Relaxed structures: BaBiO3

The amount of C in BaBiO3 was varied, by putting it in place of one O atom (3-fold site) in cells of 20 and 10 atoms. In each cell the atoms and the lattice relaxed.

C substituting for O (3-fold site) in BaBiO3 (C2/m), 8.33% C, relaxed in r2SCAN (VASP):
20
Lattice="-3.081 -5.3272 0 0.0881 3.5036 -5.0497 9.2176 -5.3311 -0.1122" pbc="T T T"
Bi 3.125 -1.807 -5.089
O 4.849 -2.804 -4.252
O -1.139 -2.896 -4.055
Ba 3.193 -5.402 -3.885
O 6.307 -5.379 -3.702
O 7.807 -2.785 -3.702
Ba -0.083 0.048 -3.653
O 1.959 -2.907 -3.623
O 3.497 -0.249 -3.623
Bi 6.156 -3.56 -2.616
Bi 0.104 -3.615 -2.543
O 2.899 -7.045 -1.546
O -1.757 -4.283 -1.537
O 4.471 -4.327 -1.546
O -0.244 -1.668 -1.537
Ba 6.156 -7.115 -1.412
Ba 3.133 -1.812 -1.291
O 7.486 -4.33 -1.124
C 1.232 -4.267 -0.767
Bi 0.028 -0.016 -0.06

C substituting for O (3-fold site) in BaBiO3 (C2/m), 8.33% C, relaxed in PBEsol (VASP):
20
Lattice="-3.0648 -5.2991 0 0.0815 3.4887 -5.0346 9.1724 -5.3049 -0.0982" pbc="T T T"
Bi 3.112 -1.8 -5.076
O 4.849 -2.804 -4.261
O -1.138 -2.878 -4.088
Ba 3.166 -5.367 -3.843
O 6.31 -5.39 -3.656
O 7.819 -2.781 -3.656
O 1.96 -2.897 -3.587
O 3.488 -0.255 -3.587
Ba -0.085 0.049 -3.628
Bi 6.128 -3.544 -2.593
Bi 0.094 -3.59 -2.543
O 2.847 -6.975 -1.552
O 4.401 -4.288 -1.552
O -1.769 -4.248 -1.55
O -0.265 -1.647 -1.55
Ba 6.138 -7.086 -1.404
Ba 3.113 -1.8 -1.298
O 7.424 -4.294 -1.055
C 1.219 -4.241 -0.756
Bi 0.026 -0.015 -0.045

C substituting for O (3-fold site) in BaBiO3 (C2/m), 16.7% C, relaxed in r2SCAN (VASP) (doubtful):
10
Lattice="3.0729 -5.3356 -0.0511 6.1572 -0.0027 -0.0511 -0.0834 -3.5102 5.0583" pbc="T T T"
O 1.712 -0.99 0.939
Ba 6.07 -3.51 1.304
O 3.306 -3.701 1.374
O 4.857 -1.02 1.374
Bi 3.06 -1.77 2.497
O 5.884 -5.192 3.499
O 1.277 -2.508 3.55
Ba 3.02 -5.305 3.744
C 7.367 -7.819 4.127
Bi 6.072 -3.512 4.979

C substituting for O (3-fold site) in BaBiO3 (C2/m), 16.7% C, relaxed in PBEsol (VASP):
10
Lattice="3.0649 -5.314 -0.048 6.1345 -0.0065 -0.048 -0.0785 -3.496 5.0404" pbc="T T T"
O 1.733 -1.002 0.894
Ba 6.042 -3.495 1.315
O 3.322 -3.705 1.401
O 4.868 -1.032 1.401
Bi 3.048 -1.763 2.487
O 5.833 -5.156 3.471
O 1.244 -2.478 3.519
Ba 3.02 -5.288 3.724
C 7.337 -7.785 4.134
Bi 6.057 -3.503 4.968
